Relaxed structures: AlBNP

The amount of Si in AlBNP was varied, by putting it in place of one Al atom in cells of 36 and 16 atoms. In each cell the atoms and the lattice relaxed.

AlBNP (P-6m2), relaxed in r2SCAN+D3(BJ) (VASP):
{"group": "P-6m2", "cell": {"a": 3.146, "c": 6.855}, "sites": [["Al", "1b", 0, 0, 0.5], ["B", "1a", 0, 0, 0], ["N", "1d", "1/3", "2/3", 0.5], ["P", "1e", "2/3", "1/3", 0]]}

Si substituting for Al in AlBNP (P-6m2), 11.1% Si, spin-polarized, relaxed in r2SCAN+D3(BJ) (VASP):
{"group": "R3m", "cell": {"a": 9.409, "c": 19.949}, "sites": [["Al", "3a", 0, 0, 0.1668], ["Al", "3a", 0, 0, 0.4998], ["Al", "18c", 0.0007, 0.335, 0.1667], ["B", "3a", 0, 0, 0.0008], ["B", "3a", 0, 0, 0.3324], ["B", "3a", 0, 0, 0.6666], ["B", "18c", 0, 0.3333, 0.6667], ["N", "9b", 0.1044, 0.2087, 0.8335], ["N", "9b", 0.1108, 0.5554, 0.1665], ["N", "9b", 0.1111, 0.5555, 0.8334], ["P", "9b", 0.2222, 0.1111, 0.6659], ["P", "9b", 0.2222, 0.1111, 0.3327], ["P", "9b", 0.2222, 0.4444, 0.668], ["Si", "3a", 0, 0, 0.8336]]}

Si substituting for Al in AlBNP (P-6m2), 11.1% Si, spin-polarized, relaxed in PBE+D3(BJ) (GPAW):
{"group": "R3m", "cell": {"a": 9.461, "c": 18.935}, "sites": [["Al", "3a", 0, 0, 0.1662], ["Al", "3a", 0, 0, 0.4997], ["Al", "18c", 0.0005, 0.3348, 0.1667], ["B", "3a", 0, 0, 0.0001], ["B", "3a", 0, 0, 0.3324], ["B", "3a", 0, 0, 0.667], ["B", "18c", 0.0001, 0.3334, 0.3333], ["N", "9b", 0.1046, 0.2091, 0.8339], ["N", "9b", 0.1109, 0.5554, 0.1664], ["N", "9b", 0.111, 0.5555, 0.8331], ["P", "9b", 0.2221, 0.111, 0.3325], ["P", "9b", 0.2221, 0.1111, 0.6658], ["P", "9b", 0.2222, 0.4444, 0.6684], ["Si", "3a", 0, 0, 0.8344]]}

Si substituting for Al in AlBNP (P-6m2), 25% Si, relaxed in r2SCAN+D3(BJ) (VASP):
{"group": "P3m1", "cell": {"a": 6.24, "c": 6.304}, "sites": [["Al", "3d", 0.1682, 0.3365, 0.5092], ["B", "1c", "2/3", "1/3", 0.9364], ["B", "3d", 0.1675, 0.335, 0.9897], ["N", "1b", "1/3", "2/3", 0.4973], ["N", "3d", 0.3492, 0.1746, 0.5089], ["P", "1a", 0, 0, 0.997], ["P", "3d", 0.5008, 0.0016, 0.9987], ["Si", "1c", "2/3", "1/3", 0.5591]]}

Si substituting for Al in AlBNP (P-6m2), 25% Si, relaxed in PBE+D3(BJ) (GPAW):
{"group": "P3m1", "cell": {"a": 6.274, "c": 6.082}, "sites": [["Al", "3d", 0.1681, 0.3363, 0.5122], ["B", "1c", "2/3", "1/3", 0.9431], ["B", "3d", 0.1675, 0.3349, 0.986], ["N", "1b", "1/3", "2/3", 0.495], ["N", "3d", 0.3495, 0.1747, 0.5039], ["P", "1a", 0, 0, 0.9984], ["P", "3d", 0.5007, 0.0014, 0.0034], ["Si", "1c", "2/3", "1/3", 0.5566]]}
